Tetragonal TaNbNi6 from first principles

This crystal was built from TaNbCo6 (P4/mmm; itself made from TaCo3 by substitution) by replacing Co by Ni.

VASP relaxed the cell in PBE, with PBE PAW potentials (Ni, Nb_sv, Ta_pv), a 450 eV cutoff, Gaussian smearing of 0.1 eV. A copy was also relaxed with the machine-learned potential PET-OMat-S.

Computing times, on virtual CPUs of a shared server
Method | k-points | One run
PBE (VASP) | 10×10×5 | 4.8 min on 2 CPUs
PET-OMat-S | n/a | under 1 s on 1 CPU
One run is the wall time to compute the 8-atom cell from scratch, at fixed geometry with those k-points, plus any analysis of its bands, orbitals and charges, which differs between methods.

The density of states is a broadened average over interpolated bands, and can be 20% or more from the value at the Fermi level itself. The spins were started parallel, and another order may lie lower.

Property | PBE | PET-OMat-S
Formation energy (eV/atom) | −0.176 | −0.173
Spin moment per atom (μB) | 0.16 | n/a
Volume per atom (Å³) | 12.50 | 12.45
Bulk modulus (GPa) | n/a | 209
Density of states at E_F (states/eV per atom) | 1.60 | n/a

It has no band gap in PBE.

At 0 K, PET-OMat-S finds no imaginary vibration in a supercell of 32 atoms.

The crystal is tetragonal (P4/mmm). Its primitive cell in fractional coordinates:
a, b, c = 3.682, 3.682, 7.38 Å; α, β, γ = 90°, 90°, 90°
Ni 0.5 0.5 0
Ni 0.5 0 0.2485
Ni 0 0.5 0.2485
Ni 0.5 0.5 0.5
Ni 0.5 0 0.7515
Ni 0 0.5 0.7515
Nb 0 0 0.5
Ta 0 0 0